Relaxed structures: CuCd2InSe4

Biaxial strain was applied to CuCd2InSe4 in the (010) plane. Positive strain is tensile. Indices refer to the conventional cell of the ordered crystal (Cm). The atoms and the rest of the lattice relaxed, so that the only stress is the imposed one.

CuCd2InSe4 (Cm), relaxed in BEEF-vdW (VASP):
{"group": "Cm", "cell": {"a": 15.996, "b": 4.306, "c": 7.453, "beta": 117.73}, "sites": [["Cd", "2a", 0.2513, 0.5, 0.1093], ["Cd", "2a", 0.2528, 0, 0.5807], ["Cu", "2a", 0.4982, 0.5, 0.9904], ["In", "2a", 0.4987, 0, 0.5215], ["Se", "2a", 0.1742, 0, 0.1805], ["Se", "2a", 0.1869, 0.5, 0.6994], ["Se", "2a", 0.4429, 0, 0.8049], ["Se", "2a", 0.4445, 0.5, 0.2692]]}

CuCd2InSe4 (Cm), relaxed in LDA (CP2K):
{"group": "Cm", "cell": {"a": 15.451, "b": 4.152, "c": 7.179, "beta": 117.66}, "sites": [["Cd", "2a", 0.2462, 0.5, 0.0731], ["Cd", "2a", 0.248, 0, 0.6053], ["Cu", "2a", 0.0023, 0, 0.9987], ["In", "2a", 0.0018, 0.5, 0.5247], ["Se", "2a", 0.056, 0, 0.3756], ["Se", "2a", 0.0566, 0.5, 0.9237], ["Se", "2a", 0.3122, 0, 0.3236], ["Se", "2a", 0.3276, 0.5, 0.8326]]}

CuCd2InSe4 (Cm), -1% biaxial strain in the (010) plane, relaxed in r2SCAN (our DFT code):
{"group": "Cm", "cell": {"a": 15.514, "b": 4.262, "c": 7.219, "beta": 117.73}, "sites": [["Cd", "2a", 0.2466, 0.5, 0.0737], ["Cd", "2a", 0.2495, 0, 0.6064], ["Cu", "2a", 0.003, 0, 0.9995], ["In", "2a", 0.0019, 0.5, 0.5254], ["Se", "2a", 0.0554, 0, 0.3813], ["Se", "2a", 0.0559, 0.5, 0.923], ["Se", "2a", 0.3124, 0, 0.3202], ["Se", "2a", 0.3259, 0.5, 0.8279]]}

CuCd2InSe4 (Cm), -1% biaxial strain in the (010) plane, relaxed in PBEsol (our DFT code):
{"group": "Cm", "cell": {"a": 15.375, "b": 4.231, "c": 7.156, "beta": 117.68}, "sites": [["Cd", "2a", 0.2468, 0.5, 0.0734], ["Cd", "2a", 0.2489, 0, 0.6061], ["Cu", "2a", 0.0033, 0, 0.9998], ["In", "2a", 0.0022, 0.5, 0.5261], ["Se", "2a", 0.0555, 0, 0.3782], ["Se", "2a", 0.0559, 0.5, 0.9267], ["Se", "2a", 0.3113, 0, 0.319], ["Se", "2a", 0.3268, 0.5, 0.8279]]}

CuCd2InSe4 (Cm), -1% biaxial strain in the (010) plane, relaxed in r2SCAN+rVV10 (our DFT code):
{"group": "Cm", "cell": {"a": 15.437, "b": 4.241, "c": 7.173, "beta": 117.67}, "sites": [["Cd", "2a", 0.247, 0.5, 0.073], ["Cd", "2a", 0.2485, 0, 0.6057], ["Cu", "2a", 0.0034, 0, 0.9994], ["In", "2a", 0.0018, 0.5, 0.5265], ["Se", "2a", 0.0549, 0, 0.3807], ["Se", "2a", 0.0564, 0.5, 0.9253], ["Se", "2a", 0.3122, 0, 0.3198], ["Se", "2a", 0.3265, 0.5, 0.8269]]}

CuCd2InSe4 (Cm), +1% biaxial strain in the (010) plane, relaxed in r2SCAN (our DFT code):
{"group": "Cm", "cell": {"a": 15.827, "b": 4.179, "c": 7.365, "beta": 117.73}, "sites": [["Cd", "2a", 0.2456, 0.5, 0.0732], ["Cd", "2a", 0.2492, 0, 0.6055], ["Cu", "2a", 0.001, 0, 0.9971], ["In", "2a", 0.0012, 0.5, 0.5232], ["Se", "2a", 0.0567, 0, 0.3786], ["Se", "2a", 0.0567, 0.5, 0.9167], ["Se", "2a", 0.3139, 0, 0.3274], ["Se", "2a", 0.3263, 0.5, 0.8355]]}

CuCd2InSe4 (Cm), +1% biaxial strain in the (010) plane, relaxed in PBEsol (our DFT code):
{"group": "Cm", "cell": {"a": 15.686, "b": 4.145, "c": 7.301, "beta": 117.68}, "sites": [["Cd", "2a", 0.2456, 0.5, 0.0728], ["Cd", "2a", 0.2487, 0, 0.6052], ["Cu", "2a", 0.0014, 0, 0.9984], ["In", "2a", 0.0015, 0.5, 0.5237], ["Se", "2a", 0.0565, 0.5, 0.92], ["Se", "2a", 0.0569, 0, 0.3751], ["Se", "2a", 0.3128, 0, 0.3263], ["Se", "2a", 0.3272, 0.5, 0.8358]]}

CuCd2InSe4 (Cm), +1% biaxial strain in the (010) plane, relaxed in r2SCAN+rVV10 (our DFT code):
{"group": "Cm", "cell": {"a": 15.749, "b": 4.153, "c": 7.318, "beta": 117.67}, "sites": [["Cd", "2a", 0.2457, 0.5, 0.0729], ["Cd", "2a", 0.2484, 0, 0.605], ["Cu", "2a", 0.0012, 0, 0.9972], ["In", "2a", 0.0012, 0.5, 0.5236], ["Se", "2a", 0.0565, 0, 0.3773], ["Se", "2a", 0.057, 0.5, 0.9181], ["Se", "2a", 0.3138, 0, 0.3277], ["Se", "2a", 0.3269, 0.5, 0.8355]]}

CuCd2InSe4 (Cm), +2% biaxial strain in the (010) plane, relaxed in r2SCAN (our DFT code):
{"group": "Cm", "cell": {"a": 15.984, "b": 4.142, "c": 7.438, "beta": 117.73}, "sites": [["Cd", "2a", 0.2453, 0.5, 0.0729], ["Cd", "2a", 0.2491, 0, 0.6048], ["Cu", "2a", 0, 0, 0.9959], ["In", "2a", 0.001, 0.5, 0.5228], ["Se", "2a", 0.0571, 0.5, 0.9143], ["Se", "2a", 0.0572, 0, 0.3779], ["Se", "2a", 0.3146, 0, 0.3304], ["Se", "2a", 0.3264, 0.5, 0.8384]]}

CuCd2InSe4 (Cm), +2% biaxial strain in the (010) plane, relaxed in PBEsol (our DFT code):
{"group": "Cm", "cell": {"a": 15.841, "b": 4.107, "c": 7.373, "beta": 117.68}, "sites": [["Cd", "2a", 0.2452, 0.5, 0.0722], ["Cd", "2a", 0.2486, 0, 0.6045], ["Cu", "2a", 0.0006, 0, 0.9979], ["In", "2a", 0.0011, 0.5, 0.5229], ["Se", "2a", 0.0569, 0.5, 0.9174], ["Se", "2a", 0.0575, 0, 0.3741], ["Se", "2a", 0.3135, 0, 0.3292], ["Se", "2a", 0.3274, 0.5, 0.8389]]}

CuCd2InSe4 (Cm), +2% biaxial strain in the (010) plane, relaxed in BEEF-vdW (VASP):
{"group": "Cm", "cell": {"a": 16.317, "b": 4.235, "c": 7.603, "beta": 117.75}, "sites": [["Cd", "2a", 0.2467, 0.5, 0.4183], ["Cd", "2a", 0.2487, 0, 0.8917], ["Cu", "2a", 0.4992, 0.5, 0.0095], ["In", "2a", 0.0011, 0.5, 0.4784], ["Se", "2a", 0.0566, 0, 0.7332], ["Se", "2a", 0.0579, 0.5, 0.2013], ["Se", "2a", 0.3147, 0, 0.2977], ["Se", "2a", 0.3259, 0.5, 0.814]]}

CuCd2InSe4 (Cm), +2% biaxial strain in the (010) plane, relaxed in r2SCAN+rVV10 (our DFT code):
{"group": "Cm", "cell": {"a": 15.905, "b": 4.114, "c": 7.39, "beta": 117.67}, "sites": [["Cd", "2a", 0.2452, 0.5, 0.0723], ["Cd", "2a", 0.2483, 0, 0.6043], ["Cu", "2a", 0.0002, 0, 0.9964], ["In", "2a", 0.001, 0.5, 0.523], ["Se", "2a", 0.0571, 0, 0.3765], ["Se", "2a", 0.0574, 0.5, 0.9154], ["Se", "2a", 0.3145, 0, 0.3307], ["Se", "2a", 0.327, 0.5, 0.8387]]}

CuCd2InSe4 (Cm), +2% biaxial strain in the (010) plane, relaxed in LDA (CP2K):
{"group": "Cm", "cell": {"a": 15.762, "b": 4.073, "c": 7.322, "beta": 117.66}, "sites": [["Cd", "2a", 0.2451, 0.5, 0.0718], ["Cd", "2a", 0.248, 0, 0.604], ["Cu", "2a", 0.0006, 0, 0.9983], ["In", "2a", 0.0011, 0.5, 0.5229], ["Se", "2a", 0.0571, 0.5, 0.918], ["Se", "2a", 0.0574, 0, 0.3734], ["Se", "2a", 0.3135, 0, 0.3295], ["Se", "2a", 0.328, 0.5, 0.8393]]}

CuCd2InSe4 (Cm), +2% biaxial strain in the (010) plane, other dimensions held, relaxed in r2SCAN (our DFT code):
{"group": "Cm", "cell": {"a": 15.984, "b": 4.22, "c": 7.438, "beta": 117.73}, "sites": [["Cd", "2a", 0.2455, 0.5, 0.074], ["Cd", "2a", 0.2502, 0, 0.6061], ["Cu", "2a", 0.0003, 0, 0.9958], ["In", "2a", 0.0013, 0.5, 0.5229], ["Se", "2a", 0.0565, 0.5, 0.9153], ["Se", "2a", 0.057, 0, 0.3803], ["Se", "2a", 0.3142, 0, 0.3274], ["Se", "2a", 0.3255, 0.5, 0.8355]]}

CuCd2InSe4 (Cm), +2% biaxial strain in the (010) plane, other dimensions held, relaxed in PBEsol (our DFT code):
{"group": "Cm", "cell": {"a": 15.841, "b": 4.186, "c": 7.373, "beta": 117.68}, "sites": [["Cd", "2a", 0.2454, 0.5, 0.0731], ["Cd", "2a", 0.2498, 0, 0.606], ["Cu", "2a", 0.0011, 0, 0.9983], ["In", "2a", 0.0013, 0.5, 0.5228], ["Se", "2a", 0.0561, 0.5, 0.9185], ["Se", "2a", 0.0573, 0, 0.3766], ["Se", "2a", 0.313, 0, 0.3259], ["Se", "2a", 0.3267, 0.5, 0.8361]]}

CuCd2InSe4 (Cm), +2% biaxial strain in the (010) plane, other dimensions held, relaxed in r2SCAN+rVV10 (our DFT code):
{"group": "Cm", "cell": {"a": 15.905, "b": 4.196, "c": 7.39, "beta": 117.67}, "sites": [["Cd", "2a", 0.2455, 0.5, 0.0734], ["Cd", "2a", 0.2496, 0, 0.6057], ["Cu", "2a", 0.0006, 0, 0.9963], ["In", "2a", 0.0013, 0.5, 0.5231], ["Se", "2a", 0.0566, 0.5, 0.9165], ["Se", "2a", 0.0569, 0, 0.3791], ["Se", "2a", 0.3141, 0, 0.3274], ["Se", "2a", 0.3261, 0.5, 0.8357]]}
